ZrPd2NiGe2 (P-4m2)

The starting structure is that of PdNiGe (P4/nmm), with 1/2 of the Ni replaced by Zr in one ordered arrangement.

How was it computed?
We optimised the atoms and lattice with plane-wave r2SCAN in VASP, keeping the symmetry. We then ran RPA@r2SCAN (VASP) on the result. For comparison we relaxed it with PBEsol (GPAW) and the machine-learned potential SevenNet-l3i5.

Computing times, on virtual CPUs of a shared AMD EPYC server
Method | k-points | One run
r2SCAN (VASP) | 10×10×6 | not given
r2SCAN (GPAW) | 10×10×6 | 5.2 min on 8 CPUs
PBEsol (GPAW) | 10×10×6 | 1.9 min on 6 CPUs
OFR2 (VASP) | 10×10×6 | not given
RPA@r2SCAN (VASP) | n/a | not given
SevenNet-l3i5 | n/a | under 1 s on 1 CPU
One run is the wall time to compute the 6-atom cell from scratch, at fixed geometry with those k-points, plus any analysis of its bands, orbitals and charges, which differs between methods. The RPA's time for a cell covers about twenty starts of its program, on the primitive cell and several k-meshes, which count as one run.

A machine-learned potential finds that this structure, once disturbed, distorts and gains at least 73 meV per atom. The properties listed below are for a state with no moment on Ni. The RPA's numerical error is about 5 meV per atom in a crystal with a clear gap and 15 in one without, or at times three times that, so it doesn't resolve smaller differences. Its formation energies count from magnetic elements whose own energies can be 0.1 to 0.2 eV per atom off. The density of states is a broadened average over interpolated bands, and can be 20% or more from the value at the Fermi level itself.

Where are the atoms?
The crystal is tetragonal (P-4m2). Its primitive cell in fractional coordinates:
a, b, c = 3.82, 3.82, 6.702 Å; α, β, γ = 90°, 90°, 90°
Ni 0.5 0.5 0
Ge 0.5 0 0.3064
Ge 0 0.5 0.6936
Zr 0 0 0
Pd 0.5 0 0.6858
Pd 0 0.5 0.3142

What does the calculation predict?
Formation energy (eV/atom): r2SCAN gives −0.309, PBEsol gives −0.368, RPA@r2SCAN gives −0.304, SevenNet-l3i5 gives −0.507
Volume per atom (Å³): r2SCAN gives 16.30, PBEsol gives 15.97, SevenNet-l3i5 gives 16.05
Density of states at E_F (states/eV per atom): r2SCAN gives 0.72, PBEsol gives 0.75

It has no band gap in r2SCAN, and the states at the Fermi level are mainly Pd d, Ni d and Zr d.

What is known of its stability?
At 0 K, SevenNet-l3i5 finds it unstable against strain.